Relaxed structures: Sn4GeTe5

Biaxial strain was applied to Sn4GeTe5 in the (001) plane. Positive strain is tensile. The atoms and the rest of the lattice relaxed, so that the only stress is the imposed one.

Sn4GeTe5 (I4), relaxed in r2SCAN (VASP):
{"group": "I4", "cell": {"a": 9.962, "c": 6.376}, "sites": [["Ge", "2a", 0, 0, 0.4757], ["Sn", "8c", 0.0978, 0.3011, 0.9969], ["Te", "2a", 0, 0, 0.0413], ["Te", "8c", 0.098, 0.2907, 0.5236]]}

Sn4GeTe5 (I4), +1% biaxial strain in the (001) plane, relaxed in r2SCAN (VASP):
{"group": "I4", "cell": {"a": 10.06, "c": 6.375}, "sites": [["Ge", "2a", 0, 0, 0.4756], ["Sn", "8c", 0.0986, 0.3008, 0.9964], ["Te", "2a", 0, 0, 0.042], ["Te", "8c", 0.098, 0.2909, 0.524]]}

Sn4GeTe5 (I4), +1% biaxial strain in the (001) plane, relaxed in PBEsol (GPAW):
{"group": "I4", "cell": {"a": 9.904, "c": 6.233}, "sites": [["Ge", "2a", 0, 0, 0.4828], ["Sn", "8c", 0.0971, 0.3008, 0.005], ["Te", "2a", 0, 0, 0.0285], ["Te", "8c", 0.098, 0.2893, 0.5169]]}

Sn4GeTe5 (I4), +2% biaxial strain in the (001) plane, relaxed in r2SCAN (VASP):
{"group": "I4", "cell": {"a": 10.16, "c": 6.374}, "sites": [["Ge", "2a", 0, 0, 0.4757], ["Sn", "8c", 0.0996, 0.3004, 0.9955], ["Te", "2a", 0, 0, 0.043], ["Te", "8c", 0.098, 0.2908, 0.5246]]}

Sn4GeTe5 (I4), +2% biaxial strain in the (001) plane, relaxed in PBEsol (GPAW):
{"group": "I4", "cell": {"a": 10.002, "c": 6.233}, "sites": [["Ge", "2a", 0, 0, 0.4821], ["Sn", "8c", 0.0979, 0.3005, 0.0045], ["Te", "2a", 0, 0, 0.0295], ["Te", "8c", 0.0979, 0.2894, 0.5173]]}

Sn4GeTe5 (I4), +3% biaxial strain in the (001) plane, relaxed in r2SCAN (VASP):
{"group": "I4", "cell": {"a": 10.26, "c": 6.373}, "sites": [["Ge", "2a", 0, 0, 0.4758], ["Sn", "8c", 0.1017, 0.2996, 0.9947], ["Te", "2a", 0, 0, 0.0433], ["Te", "8c", 0.0983, 0.2904, 0.5253]]}

Sn4GeTe5 (I4), +3% biaxial strain in the (001) plane, relaxed in PBEsol (GPAW):
{"group": "I4", "cell": {"a": 10.1, "c": 6.232}, "sites": [["Ge", "2a", 0, 0, 0.4816], ["Sn", "8c", 0.099, 0.3002, 0.004], ["Te", "2a", 0, 0, 0.0304], ["Te", "8c", 0.0978, 0.2893, 0.5178]]}

Sn4GeTe5 (I4), +3% biaxial strain in the (001) plane, other dimensions held, relaxed in r2SCAN (VASP):
{"group": "I4", "cell": {"a": 10.26, "c": 6.374}, "sites": [["Ge", "2a", 0, 0, 0.4758], ["Sn", "8c", 0.1017, 0.2995, 0.9946], ["Te", "2a", 0, 0, 0.0434], ["Te", "8c", 0.0983, 0.2904, 0.5253]]}

Sn4GeTe5 (I4), +3% biaxial strain in the (001) plane, other dimensions held, relaxed in PBEsol (GPAW):
{"group": "I4", "cell": {"a": 10.1, "c": 6.233}, "sites": [["Ge", "2a", 0, 0, 0.4816], ["Sn", "8c", 0.099, 0.3002, 0.004], ["Te", "2a", 0, 0, 0.0305], ["Te", "8c", 0.0978, 0.2893, 0.5178]]}
